Relaxed structures: CoPdNi2

Films of CoPdNi2 with (11-20) faces were cut to different thicknesses. Each has the bulk's composition, and bare surfaces. The in-plane lattice was held at the bulk's, and all atoms relaxed.

CoPdNi2 (P3m1), spin-polarized, relaxed in r2SCAN:
{"group": "P3m1", "cell": {"a": 2.581, "c": 8.257}, "sites": [["Co", "1b", "1/3", "2/3", 0.1106], ["Ni", "1b", "1/3", "2/3", 0.6396], ["Ni", "1c", "2/3", "1/3", 0.8764], ["Pd", "1c", "2/3", "1/3", 0.3735]]}

The (11-20) surface of CoPdNi2 (P3m1), 3.9 Å film, spin-polarized, relaxed in PBEsol:
12
Lattice="8.1662 0 0 0 4.4489 0 0 0 15.5685" pbc="T T F"
Pd 5.12 3.737 6.386
Ni 2.962 0.69 6.664
Co 7.246 0.671 6.705
Ni 1.008 3.769 6.668
Pd 5.094 1.519 7.784
Ni 1.033 1.612 7.784
Ni 3.016 2.922 7.784
Co 7.183 2.908 7.784
Ni 2.962 0.69 8.905
Co 7.246 0.671 8.864
Ni 1.008 3.769 8.9
Pd 5.12 3.737 9.183

The (11-20) surface of CoPdNi2 (P3m1), 3.9 Å film, spin-polarized, relaxed in r2SCAN:
12
Lattice="8.2573 0 0 0 4.4696 0 0 0 15.5685" pbc="T T F"
Pd 5.168 3.747 6.356
Co 7.334 0.713 6.648
Ni 2.991 0.687 6.66
Ni 1.027 3.768 6.66
Pd 5.156 1.515 7.784
Ni 1.05 1.591 7.784
Ni 3.036 2.93 7.784
Co 7.262 2.952 7.784
Ni 2.991 0.687 8.908
Co 7.334 0.713 8.92
Ni 1.027 3.768 8.909
Pd 5.168 3.747 9.212

The (11-20) surface of CoPdNi2 (P3m1), 5.1 Å film, spin-polarized, relaxed in PBEsol:
16
Lattice="8.1662 0 0 0 4.4489 0 0 0 16.8528" pbc="T T F"
Pd 5.131 3.728 6.322
Ni 1.001 3.79 6.729
Ni 2.967 0.666 6.761
Co 7.237 0.661 6.769
Pd 5.104 1.506 7.729
Ni 3.002 2.925 7.735
Ni 1.014 1.575 7.777
Co 7.208 2.945 7.761
Ni 3.002 0.701 9.118
Co 7.208 0.72 9.092
Pd 5.104 3.731 9.124
Ni 1.014 3.799 9.076
Ni 1.001 1.566 10.124
Ni 2.967 2.89 10.092
Co 7.237 2.885 10.083
Pd 5.131 1.504 10.531

The (11-20) surface of CoPdNi2 (P3m1), 5.1 Å film, spin-polarized, relaxed in r2SCAN:
16
Lattice="8.2573 0 0 0 4.4696 0 0 0 16.8528" pbc="T T F"
Pd 5.183 3.76 6.307
Co 7.313 0.676 6.719
Ni 1.017 3.781 6.739
Ni 3.008 0.668 6.755
Pd 5.164 1.532 7.723
Ni 3.032 2.922 7.729
Co 7.285 2.977 7.748
Ni 1.027 1.562 7.768
Ni 3.032 0.688 9.124
Co 7.285 0.742 9.105
Ni 1.027 3.796 9.085
Pd 5.164 3.767 9.129
Ni 1.017 1.546 10.114
Ni 3.008 2.903 10.098
Co 7.313 2.911 10.134
Pd 5.183 1.525 10.546

The (11-20) surface of CoPdNi2 (P3m1), 6.4 Å film, spin-polarized, relaxed in PBEsol:
20
Lattice="8.1662 0 0 0 4.4489 0 0 0 18.1371" pbc="T T F"
Pd 5.129 3.735 6.314
Ni 2.95 0.664 6.745
Ni 1.004 3.752 6.741
Co 7.259 0.667 6.751
Pd 5.112 1.511 7.665
Ni 1.011 1.559 7.809
Ni 2.997 2.924 7.792
Co 7.212 2.948 7.819
Co 7.24 0.749 9.069
Ni 2.967 0.758 9.069
Ni 1.014 3.727 9.069
Pd 5.094 3.735 9.069
Ni 1.011 1.559 10.328
Ni 2.997 2.924 10.345
Co 7.212 2.948 10.318
Pd 5.112 1.511 10.473
Ni 2.95 0.664 11.392
Co 7.259 0.667 11.386
Ni 1.004 3.752 11.396
Pd 5.129 3.735 11.823

The (11-20) surface of CoPdNi2 (P3m1), 6.4 Å film, spin-polarized, relaxed in r2SCAN:
20
Lattice="8.2573 0 0 0 4.4696 0 0 0 18.1371" pbc="T T F"
Pd 5.185 3.78 6.285
Ni 2.979 0.643 6.739
Co 7.34 0.656 6.718
Ni 1.021 3.751 6.732
Pd 5.169 1.548 7.656
Ni 1.025 1.557 7.808
Ni 3.014 2.924 7.797
Co 7.3 2.973 7.826
Co 7.315 0.749 9.069
Ni 3.003 0.779 9.069
Ni 1.057 3.731 9.069
Pd 5.133 3.773 9.069
Ni 1.025 1.557 10.329
Ni 3.014 2.924 10.34
Co 7.3 2.973 10.311
Pd 5.169 1.548 10.482
Ni 2.979 0.643 11.398
Co 7.34 0.656 11.419
Ni 1.021 3.751 11.405
Pd 5.185 3.78 11.852

The (11-20) surface of CoPdNi2 (P3m1), 7.7 Å film, spin-polarized, relaxed in PBEsol:
24
Lattice="8.1662 0 0 0 4.4489 0 0 0 19.4214" pbc="T T F"
Pd 5.141 3.742 6.266
Ni 2.956 0.649 6.788
Co 7.262 0.651 6.787
Ni 1.014 3.751 6.764
Pd 5.115 1.519 7.641
Ni 2.993 2.91 7.825
Co 7.211 2.939 7.806
Ni 1.009 1.557 7.854
Pd 5.102 3.739 9.01
Ni 2.971 0.742 9.116
Co 7.224 0.757 9.117
Ni 0.999 3.738 9.092
Ni 0.999 1.513 10.33
Ni 2.971 2.966 10.306
Co 7.224 2.981 10.304
Pd 5.102 1.514 10.411
Ni 2.993 0.685 11.596
Co 7.211 0.715 11.616
Ni 1.009 3.781 11.567
Pd 5.115 3.744 11.78
Ni 2.956 2.873 12.633
Co 7.262 2.876 12.635
Ni 1.014 1.527 12.658
Pd 5.141 1.517 13.155

The (11-20) surface of CoPdNi2 (P3m1), 7.7 Å film, spin-polarized, relaxed in r2SCAN:
24
Lattice="8.2573 0 0 0 4.4696 0 0 0 19.4214" pbc="T T F"
Pd 5.19 3.785 6.225
Ni 2.996 0.645 6.786
Co 7.329 0.649 6.753
Ni 1.033 3.757 6.771
Pd 5.175 1.555 7.627
Ni 1.016 1.555 7.839
Ni 3.013 2.906 7.82
Co 7.292 2.962 7.813
Pd 5.152 3.776 8.998
Ni 3.005 0.745 9.11
Co 7.312 0.751 9.125
Ni 1.032 3.731 9.088
Ni 1.032 1.496 10.333
Ni 3.005 2.98 10.311
Co 7.312 2.986 10.297
Pd 5.152 1.541 10.423
Ni 3.013 0.671 11.601
Co 7.292 0.728 11.609
Ni 1.016 3.79 11.582
Pd 5.175 3.79 11.795
Ni 2.996 2.88 12.636
Ni 1.033 1.522 12.651
Co 7.329 2.884 12.668
Pd 5.19 1.55 13.196
